Relaxed structures: IrRhSi2

Biaxial strain was applied to IrRhSi2 in the (010) plane. Positive strain is tensile. Indices refer to the conventional cell of the ordered crystal (P21/m). The atoms and the rest of the lattice relaxed, so that the only stress is the imposed one.

IrRhSi2 (P21/m), relaxed in r2SCAN (VASP):
{"group": "P2_1/m", "cell": {"a": 5.559, "b": 3.157, "c": 6.341, "beta": 90.19}, "sites": [["Ir", "2e", 0.0023, 0.25, 0.2047], ["Rh", "2e", 0.4979, 0.75, 0.7037], ["Si", "2e", 0.185, 0.25, 0.5586], ["Si", "2e", 0.3185, 0.75, 0.06]]}

IrRhSi2 (P21/m), relaxed in PBEsol (GPAW):
{"group": "P2_1/m", "cell": {"a": 5.558, "b": 3.131, "c": 6.35, "beta": 90.19}, "sites": [["Ir", "2e", 0.003, 0.25, 0.2036], ["Rh", "2e", 0.497, 0.75, 0.7029], ["Si", "2e", 0.1859, 0.25, 0.5576], ["Si", "2e", 0.3173, 0.75, 0.0592]]}

IrRhSi2 (P21/m), relaxed in OFR2 (VASP):
{"group": "P2_1/m", "cell": {"a": 5.54, "b": 3.166, "c": 6.311, "beta": 90.18}, "sites": [["Ir", "2e", 0.0033, 0.25, 0.2042], ["Rh", "2e", 0.4969, 0.75, 0.7032], ["Si", "2e", 0.1856, 0.25, 0.5596], ["Si", "2e", 0.318, 0.75, 0.0609]]}

IrRhSi2 (P21/m), -1% biaxial strain in the (010) plane, relaxed in r2SCAN (VASP):
{"group": "P2_1/m", "cell": {"a": 5.503, "b": 3.207, "c": 6.278, "beta": 90.19}, "sites": [["Ir", "2e", 0.0035, 0.25, 0.2041], ["Rh", "2e", 0.4967, 0.75, 0.7034], ["Si", "2e", 0.1837, 0.25, 0.5608], ["Si", "2e", 0.3195, 0.75, 0.0623]]}

IrRhSi2 (P21/m), -1% biaxial strain in the (010) plane, relaxed in PBEsol (GPAW):
{"group": "P2_1/m", "cell": {"a": 5.502, "b": 3.183, "c": 6.286, "beta": 90.19}, "sites": [["Ir", "2e", 0.0043, 0.25, 0.203], ["Rh", "2e", 0.4956, 0.75, 0.7026], ["Si", "2e", 0.1846, 0.25, 0.5601], ["Si", "2e", 0.3184, 0.75, 0.0617]]}

IrRhSi2 (P21/m), -1% biaxial strain in the (010) plane, relaxed in OFR2 (VASP):
{"group": "P2_1/m", "cell": {"a": 5.484, "b": 3.219, "c": 6.248, "beta": 90.18}, "sites": [["Ir", "2e", 0.0043, 0.25, 0.2037], ["Rh", "2e", 0.4959, 0.75, 0.7029], ["Si", "2e", 0.1842, 0.25, 0.562], ["Si", "2e", 0.3191, 0.75, 0.0634]]}

IrRhSi2 (P21/m), -0.5% biaxial strain in the (010) plane, relaxed in r2SCAN (VASP):
{"group": "P2_1/m", "cell": {"a": 5.531, "b": 3.182, "c": 6.31, "beta": 90.19}, "sites": [["Ir", "2e", 0.003, 0.25, 0.2044], ["Rh", "2e", 0.4972, 0.75, 0.7036], ["Si", "2e", 0.1844, 0.25, 0.5597], ["Si", "2e", 0.3189, 0.75, 0.0611]]}

IrRhSi2 (P21/m), -0.5% biaxial strain in the (010) plane, relaxed in PBEsol (GPAW):
{"group": "P2_1/m", "cell": {"a": 5.53, "b": 3.157, "c": 6.318, "beta": 90.19}, "sites": [["Ir", "2e", 0.0038, 0.25, 0.2033], ["Rh", "2e", 0.4962, 0.75, 0.7027], ["Si", "2e", 0.1853, 0.25, 0.5588], ["Si", "2e", 0.3178, 0.75, 0.0604]]}

IrRhSi2 (P21/m), -0.5% biaxial strain in the (010) plane, relaxed in OFR2 (VASP):
{"group": "P2_1/m", "cell": {"a": 5.512, "b": 3.192, "c": 6.279, "beta": 90.18}, "sites": [["Ir", "2e", 0.0038, 0.25, 0.204], ["Rh", "2e", 0.4963, 0.75, 0.7031], ["Si", "2e", 0.1849, 0.25, 0.5608], ["Si", "2e", 0.3185, 0.75, 0.0621]]}

IrRhSi2 (P21/m), +0.5% biaxial strain in the (010) plane, relaxed in r2SCAN (VASP):
{"group": "P2_1/m", "cell": {"a": 5.586, "b": 3.133, "c": 6.373, "beta": 90.19}, "sites": [["Ir", "2e", 0.0015, 0.25, 0.205], ["Rh", "2e", 0.4987, 0.75, 0.7038], ["Si", "2e", 0.1856, 0.25, 0.5576], ["Si", "2e", 0.318, 0.75, 0.0589]]}

IrRhSi2 (P21/m), +0.5% biaxial strain in the (010) plane, relaxed in PBEsol (GPAW):
{"group": "P2_1/m", "cell": {"a": 5.585, "b": 3.107, "c": 6.382, "beta": 90.19}, "sites": [["Ir", "2e", 0.0023, 0.25, 0.2038], ["Rh", "2e", 0.4977, 0.75, 0.703], ["Si", "2e", 0.1865, 0.25, 0.5566], ["Si", "2e", 0.3168, 0.75, 0.0581]]}

IrRhSi2 (P21/m), +0.5% biaxial strain in the (010) plane, relaxed in OFR2 (VASP):
{"group": "P2_1/m", "cell": {"a": 5.567, "b": 3.141, "c": 6.342, "beta": 90.18}, "sites": [["Ir", "2e", 0.0025, 0.25, 0.2045], ["Rh", "2e", 0.4976, 0.75, 0.7033], ["Si", "2e", 0.1862, 0.25, 0.5585], ["Si", "2e", 0.3176, 0.75, 0.0599]]}

IrRhSi2 (P21/m), +1% biaxial strain in the (010) plane, relaxed in r2SCAN (VASP):
{"group": "P2_1/m", "cell": {"a": 5.614, "b": 3.111, "c": 6.405, "beta": 90.19}, "sites": [["Ir", "2e", 0.0007, 0.25, 0.2053], ["Rh", "2e", 0.4995, 0.75, 0.7039], ["Si", "2e", 0.1863, 0.25, 0.5567], ["Si", "2e", 0.3174, 0.75, 0.058]]}

IrRhSi2 (P21/m), +1% biaxial strain in the (010) plane, relaxed in PBEsol (GPAW):
{"group": "P2_1/m", "cell": {"a": 5.613, "b": 3.084, "c": 6.413, "beta": 90.19}, "sites": [["Ir", "2e", 0.0016, 0.25, 0.2041], ["Rh", "2e", 0.4984, 0.75, 0.703], ["Si", "2e", 0.1872, 0.25, 0.5557], ["Si", "2e", 0.3162, 0.75, 0.0571]]}

IrRhSi2 (P21/m), +1% biaxial strain in the (010) plane, relaxed in OFR2 (VASP):
{"group": "P2_1/m", "cell": {"a": 5.595, "b": 3.117, "c": 6.374, "beta": 90.18}, "sites": [["Ir", "2e", 0.0018, 0.25, 0.2047], ["Rh", "2e", 0.4984, 0.75, 0.7034], ["Si", "2e", 0.1868, 0.25, 0.5575], ["Si", "2e", 0.3171, 0.75, 0.0588]]}

IrRhSi2 (P21/m), +1% biaxial strain in the (010) plane, other dimensions held, relaxed in r2SCAN (VASP):
{"group": "P2_1/m", "cell": {"a": 5.614, "b": 3.157, "c": 6.405, "beta": 90.19}, "sites": [["Ir", "2e", 0.0005, 0.25, 0.2057], ["Rh", "2e", 0.4998, 0.75, 0.7046], ["Si", "2e", 0.1857, 0.25, 0.5581], ["Si", "2e", 0.3171, 0.75, 0.0594]]}

IrRhSi2 (P21/m), +1% biaxial strain in the (010) plane, other dimensions held, relaxed in PBEsol (GPAW):
{"group": "P2_1/m", "cell": {"a": 5.613, "b": 3.131, "c": 6.413, "beta": 90.19}, "sites": [["Ir", "2e", 0.0015, 0.25, 0.2045], ["Rh", "2e", 0.4986, 0.75, 0.7036], ["Si", "2e", 0.1867, 0.25, 0.5572], ["Si", "2e", 0.3159, 0.75, 0.0586]]}

IrRhSi2 (P21/m), +1% biaxial strain in the (010) plane, other dimensions held, relaxed in OFR2 (VASP):
{"group": "P2_1/m", "cell": {"a": 5.595, "b": 3.166, "c": 6.374, "beta": 90.18}, "sites": [["Ir", "2e", 0.0017, 0.25, 0.2052], ["Rh", "2e", 0.4986, 0.75, 0.7041], ["Si", "2e", 0.1863, 0.25, 0.559], ["Si", "2e", 0.3167, 0.75, 0.0604]]}
